Relaxed structures: SiGe

In SiGe, every Ge atom was replaced by C or Sn. Each began in the structure of SiGe, and the atoms and the lattice relaxed within its symmetry.

SiGe (Pmma), relaxed in PBE (VASP):
{"group": "Pmma", "cell": {"a": 3.958, "b": 3.964, "c": 5.594}, "sites": [["Ge", "2e", 0.25, 0, 0.6314], ["Si", "2f", 0.25, 0.5, 0.8809]]}

SiC (Pmma), unstable to distortion according to a learned potential, relaxed in PBE (VASP):
{"group": "Pmma", "cell": {"a": 2.624, "b": 3.419, "c": 4.785}, "sites": [["C", "2e", 0.25, 0, 0.5909], ["Si", "2f", 0.25, 0.5, 0.7893]]}

SiSn (Pmma), relaxed in PBE (VASP):
{"group": "Pmma", "cell": {"a": 4.215, "b": 4.297, "c": 6.113}, "sites": [["Si", "2f", 0.25, 0.5, 0.8966], ["Sn", "2e", 0.25, 0, 0.6504]]}
